Crystal record: Pt2RhZn (Pmm2)

This crystal was derived from Pt2CuZn (Pmm2) by replacing Cu by Rh.

We optimised the atoms and lattice with plane-wave r2SCAN in our DFT code, keeping the symmetry. For comparison we relaxed it with PBEsol (our DFT code).

Computing times, on virtual CPUs of a shared AMD EPYC server
Method | k-points | One run
r2SCAN (our DFT code) | 14×10×7 | 73 s on 1 CPU
PBEsol (our DFT code) | 14×10×7 | 49 s on 1 CPU
rSCAN (GPAW) | 14×10×7 | not given
rMS-RPBEl (VASP) | 14×10×7 | not given
HSE06 (our DFT code) | 11×8×6 | 58 s on 4 CPUs
HSE12 (our DFT code) | 11×8×6 | 60 s on 4 CPUs
One run is the wall time to compute the 4-atom cell from scratch, at fixed geometry with those k-points, plus any analysis of its bands, orbitals and charges, which differs between methods.

The plasma energy is the unscreened one, from the bands' slopes on the Fermi surface, which was sampled on a fine grid of its own, and not on the k-mesh. It is not the plasmon's energy, which is shifted by transitions between bands. Among metals that have been measured, Drude fits to optical data mostly come within 10% of such values for simple and noble metals. They are up to about 40% lower for transition metals and their compounds, and lower still for strongly correlated ones. The mean over directions is a root mean square. Spin-orbit coupling can matter with Pt: in tests on metals with 5d elements, it lowered the plasma energy by 5% typically and 17% at most. The resistivity is only the part that phonons cause in a perfect, ordered crystal, by the Boltzmann equation with harmonic phonons and no thermal expansion. In tests, half of 74 compounds measured 1.1 to 2 times r2SCAN's value, or 1.2 to 2.1 times PBEsol's, in part from their defects. A quarter measured more, carbides often several times as much, and a few about a third less than was computed. Spin-orbit coupling is left out, and can matter with Pt: in tests with Ta, W, Re, Ir and Pt, leaving it out put the resistivity 4 to 36% low. The mean over directions is the inverse of the mean conductivity, and is near a polycrystal's value.

Orthorhombic, Pmm2 (No. 25), with a = 2.762 Å, b = 3.801 Å, c = 5.518 Å
Rh 1a (0, 0, 0.517)
Zn 1d (1/2, 1/2, 0.770)
Pt 1a (0, 0, 0.007), 1d (1/2, 1/2, 0.282)

Property | Method and value
Formation energy (eV/atom) | r2SCAN gives −0.231, PBEsol gives −0.197
Volume per atom (Å³) | r2SCAN gives 14.48, PBEsol gives 14.25
Resistivity from phonons at 300 K (mean over directions), in μΩ cm | r2SCAN gives 33.5, PBEsol gives 28.2
Drude plasma energy (mean over directions), in eV | r2SCAN gives 4.93, PBEsol gives 4.90

It has no band gap in r2SCAN, and the states at the Fermi level are mainly Pt d and Rh d. It has none in HSE06 or HSE12 either.

At 0 K, r2SCAN finds no imaginary vibration in a supercell of 160 atoms.